Relaxed structures: NaBaCeAsO6

One point defect at a time was put into NaBaCeAsO6: Na vacancy; Ce-on-Ba antisite; Na-on-Ce antisite. The perfect cell has 40 atoms. Its lattice was held, and the atoms relaxed.

A neutral Na vacancy in NaBaCeAsO6 (F-43m), 40-atom cell, spin-polarized, relaxed in PBEsol (VASP):
{"group": "P-43m", "cell": {"a": 8.13}, "sites": [["As", "4e", 0.2479, 0.2479, 0.2479], ["Ba", "1a", 0, 0, 0], ["Ba", "3c", 0, 0.5, 0.5], ["Ce", "4e", 0.2538, 0.2538, 0.7462], ["Na", "3d", 0, 0, 0.5], ["O", "12i", 0.0187, 0.2479, 0.2479], ["O", "12i", 0.2436, 0.2436, 0.4755]]}

A neutral Ce-on-Ba antisite in NaBaCeAsO6 (F-43m), 40-atom cell, spin-polarized, relaxed in PBEsol (VASP):
{"group": "P-4", "cell": {"a": 8.13, "c": 8.13}, "sites": [["As", "4h", 0.2448, 0.7521, 0.2458], ["Ba", "1c", 0.5, 0.5, 0], ["Ba", "2g", 0, 0.5, 0.4883], ["Ce", "1a", 0, 0, 0], ["Ce", "4h", 0.25, 0.7464, 0.748], ["Na", "1b", 0, 0, 0.5], ["Na", "1d", 0.5, 0.5, 0.5], ["Na", "2g", 0, 0.5, 0.9973], ["O", "4h", 0.0176, 0.724, 0.2276], ["O", "4h", 0.021, 0.2058, 0.7808], ["O", "4h", 0.2173, 0.4713, 0.7458], ["O", "4h", 0.2282, 0.2286, 0.527], ["O", "4h", 0.2532, 0.7403, 0.0181], ["O", "4h", 0.2753, 0.5253, 0.2663]]}

A neutral Na-on-Ce antisite in NaBaCeAsO6 (F-43m), 40-atom cell, spin-polarized, relaxed in PBEsol (VASP):
{"group": "P-43m", "cell": {"a": 8.13}, "sites": [["As", "1b", 0.5, 0.5, 0.5], ["As", "3d", 0, 0, 0.5], ["Ba", "4e", 0.2422, 0.2422, 0.2422], ["Ce", "3c", 0, 0.5, 0.5], ["Na", "1a", 0, 0, 0], ["Na", "4e", 0.2285, 0.2285, 0.7715], ["O", "6f", 0, 0, 0.2785], ["O", "6g", 0.2715, 0.5, 0.5], ["O", "12h", 0, 0.2294, 0.5]]}
